Tetragonal MgPbP2 from first principles

MgPbP2 was modelled from MgSiP2 (I-42d) by replacing Si by Pb.

The geometry is from HSE06 (VASP, 450 eV cutoff) under symmetry constraints. Single-point runs followed with G0W0@HSE06 (VASP). Values from r2SCAN (VASP) follow a separate relaxation.

Computing times, on virtual CPUs of a shared Intel Xeon server
Method | k-points | One run
HSE06 (VASP) | 3×3×3 | 6.2 min on 2 CPUs
r2SCAN (VASP) | 6×6×6 | 4.2 min on 1 CPU
r2SCAN+D3(BJ) (VASP) | 6×6×6 | 4 min on 2 CPUs
B3LYP (VASP) | 3×3×3 | 2.7 min on 8 CPUs
G0W0@HSE06 (VASP) | 3×3×3 | 54 min on 16 CPUs
evGW0@r2SCAN (VASP) | 3×3×3 | 20 min on 16 CPUs
One run is the wall time to compute the 8-atom cell from scratch, at fixed geometry with those k-points, plus any analysis of its bands, orbitals and charges, which differs between methods. Semilocal runs correct the energies, forces and stresses of HSE06 (VASP) and B3LYP (VASP) for a coarse k-mesh, and a single run's time leaves them out.

The G0W0@HSE06 gap is rough, as its basis and k-mesh aren't fully converged. Spin-orbit coupling is left out of the properties listed below, though the crystal holds Pb. The formation energy's elemental references include orthorhombic P. The HSE06 k-mesh is coarse, which can put its gap about 0.05 eV off.

The crystal is tetragonal (I-42d). Its primitive cell in extended XYZ format, in Å:
8
Lattice="-2.976 2.976 5.9175 2.976 -2.976 5.9175 2.976 2.976 -5.9175" pbc="T T T"
Mg 0 2.976 2.959
Mg 0 0 0
Pb 2.976 0 2.959
Pb 0 0 5.917
P 1.488 1.534 4.438
P 1.534 -1.488 7.397
P 1.488 1.442 -1.479
P 1.442 4.464 1.479

Mg has 4 P at 2.55 Å.

Property | HSE06 | G0W0@HSE06 | r2SCAN
Band gap (eV) | 1.15 | 1.31 | 0.75
Formation energy (eV/atom) | −0.163 | n/a | −0.216
Volume per atom (Å³) | 26.20 | n/a | 26.41
Bulk modulus (GPa) | 56 | n/a | 55
Harmonic-mean electron mass (m_e) | n/a | n/a | 0.099
Harmonic-mean hole mass (m_e) | n/a | n/a | 0.21

In HSE06 the gap is direct; the valence edge is mainly P p; the conduction edge is mainly P s, P p and Pb s. The self-consistent evGW0@r2SCAN in the program VASP gives a band gap of 1.18 eV. Local-orbital PBEsol+D3(BJ) in the program SIESTA disagrees on the formation energy, giving 0.012 eV/atom. PBEsol in the program VASP disagrees on the band gap, giving 0.42 eV.

At 0 K, PBEsol in the program VASP finds no imaginary vibration at the zone centre.